Crystal record: SnGe6SeTe6 (Cm)

The starting structure is that of GeTe (R3m), with 1/7 of the Ge replaced by Sn and 1/7 of the Te replaced by Se in one ordered arrangement.

We optimised the atoms and lattice with plane-wave PBE in VASP, keeping the symmetry. We then ran the hybrid HSE06@PBE (GPAW) on the result. For comparison we relaxed it with the machine-learned potential PET-OMat-S.

Computing times, on virtual CPUs of a shared server
Method | k-points | One run
PBE (VASP) | 7×7×1 | not given
HSE06@PBE (GPAW) | 4×4×1 | 2.3 min on 4 CPUs
PET-OMat-S | n/a | under 1 s on 1 CPU
One run is the wall time to compute the 14-atom cell from scratch, at fixed geometry with those k-points, plus any analysis of its bands, orbitals and charges, which differs between methods.

The HSE06@PBE k-mesh misses a band edge, which was reached by a step of 0.15 eV along the PBE bands. Spin-orbit coupling is left out of the properties listed below, though the crystal holds Te.

data_SnGe6SeTe6
_symmetry_space_group_name_H-M 'Cm'
_symmetry_Int_Tables_number 8
_cell_length_a 7.694
_cell_length_b 4.235
_cell_length_c 24.494
_cell_angle_alpha 90
_cell_angle_beta 97.82
_cell_angle_gamma 90
loop_
_atom_site_label
_atom_site_fract_x
_atom_site_fract_y
_atom_site_fract_z
Ge1 0.0068 0 0.0063
Ge2 0.5715 0 0.7029
Ge3 0.8641 0 0.5603
Ge4 0.1609 0 0.434
Ge5 0.4423 0 0.2908
Ge6 0.7263 0 0.1484
Se1 0.4577 0 0.5017
Sn1 0.2762 0 0.8545
Te1 0.6102 0 0.9388
Te2 0.8906 0 0.7779
Te3 0.1771 0 0.6359
Te4 0.7575 0 0.3657
Te5 0.0429 0 0.2231
Te6 0.3266 0 0.0806

At 0 K, PET-OMat-S finds no imaginary vibration in a supercell of 56 atoms.

Property | Method and value
Band gap (eV) | PBE gives 0.46, HSE06@PBE gives 0.63
Formation energy (eV/atom) | PBE gives −0.131, PET-OMat-S gives −0.141
Volume per atom (Å³) | PBE gives 28.24, PET-OMat-S gives 28.51
Bulk modulus (GPa) | PET-OMat-S gives 30

In PBE the gap is direct. LAK in the program VASP has no result, as it relaxes the parent to another structure.